Magnetic moments of Cs2MnAs2O7 (Cc)

The starting structure is that of Cs2CuP2O7 (Cc), with Cu replaced by Mn, and P replaced by As.

VASP relaxed the atoms and the lattice in PBE+U, with PBE PAW potentials (O, Mn_pv, As, Cs_sv), a 520 eV cutoff, Gaussian smearing of 0.05 eV, U = 3.9 eV on Mn d and 4×4×2 k-points along the computed cell's own vectors. r2SCAN was run once at that geometry, with no U, from the same starting spins. The spins are collinear and spin–orbit coupling is left out, so no moment has an orbital part. An atom's moment is the part within a sphere round it, so the atoms' moments needn't add up to the cell's. In a test, such moments on V to Ni lay typically 0.2 to 0.4 μB from measured ordered moments. In a test, a search of spin orders like the one below ended with antiparallel spins for three in four known antiferromagnets, and with parallel ones for seven in eight ferromagnets.

Computing times, on virtual CPUs of a shared Intel Xeon server
Method | k-points | Work | Runs | Total CPU time
PBE+U (VASP) | 4×4×2 | 1 cell of 24 atoms, relaxed | 5 | 3.2 h
r2SCAN (VASP) | 4×4×2 | 1 cell of 24 atoms, fixed geometry | 1 | 2.1 h
A total includes any relaxation, mostly from another method's geometry, and further runs for band edges, spin states, other properties or references, whose cells and meshes can differ.

The PBE+U formation energy is against the pure elements, each relaxed by the same method but with no U on Mn. It includes the fitted corrections of Wang et al. (2021) that the Materials Project uses: −0.687 eV for each O and −1.668 eV for each Mn. In a test on known compounds, such values lay typically 0.05 eV per atom from measured enthalpies, and over 0.18 in one case of ten. It doesn't show whether the crystal is stable against other compounds.

The crystal is monoclinic (Cc). Its 24-atom cell in fractional coordinates:
a, b, c = 7.937, 7.937, 10.803 Å; α, β, γ = 101.24°, 101.24°, 119.6°
O 0.7818 0.9502 0.3867
O 0.9502 0.7818 0.8867
O 0.9921 0.7565 0.4171
O 0.7565 0.9921 0.9171
O 0.4159 0.7691 0.0005
O 0.7691 0.4159 0.5005
O 0.0106 0.0063 0.1528
O 0.0063 0.0106 0.6528
O 0.1789 0.2004 0.9663
O 0.2004 0.1789 0.4663
O 0.4959 0.1173 0.9115
O 0.1173 0.4959 0.4115
O 0.7361 0.1843 0.1627
O 0.1843 0.7361 0.6627
Mn 0.9649 0.1851 0.3004
Mn 0.1851 0.9649 0.8004
As 0.5856 0.008 0.0041
As 0.008 0.5856 0.5041
As 0.9849 0.9981 0.9907
As 0.9981 0.9849 0.4907
Cs 0.6244 0.5404 0.1228
Cs 0.5404 0.6244 0.6228
Cs 0.4027 0.9837 0.3194
Cs 0.9837 0.4027 0.8194

Spin moments in μB, in the same order of atoms:
PBE+U: 0.02 −0.02 0.00 0.00 0.00 0.00 0.01 −0.01 −0.01 0.01 −0.01 0.01 0.01 −0.01 4.61 −4.61 0.00 0.00 0.00 0.00 0.00 0.00 0.00 0.00
r2SCAN: 0.03 −0.03 0.00 0.00 0.00 0.00 0.02 −0.02 −0.02 0.02 −0.02 0.02 0.02 −0.02 4.53 −4.53 0.00 0.00 0.00 0.00 0.00 0.00 0.00 0.00

Net spin moment of the 24-atom cell: PBE+U gives 0.00 μB, r2SCAN gives 0.00 μB
Formation energy: PBE+U gives −1.999 eV/atom
Volume: PBE+U gives 22.73 Å³ per atom

In PBE+U the state given has antiparallel spins that cancel, and a gap at the computed k-points. Its spins started with sizes of 5 μB on Mn. The crystal was first relaxed from a start with parallel spins, and one other pattern of signs was then tried at that geometry. That lay 2 meV per atom of Mn below the first state, so it was relaxed in its turn and is the one given. The first had parallel spins, with a net moment of 10.00 μB for this cell. So small a difference leaves the true order open. The relaxation kept the symmetry of the atoms and their starting spins. Any distortions of under 0.02 Å were then averaged out.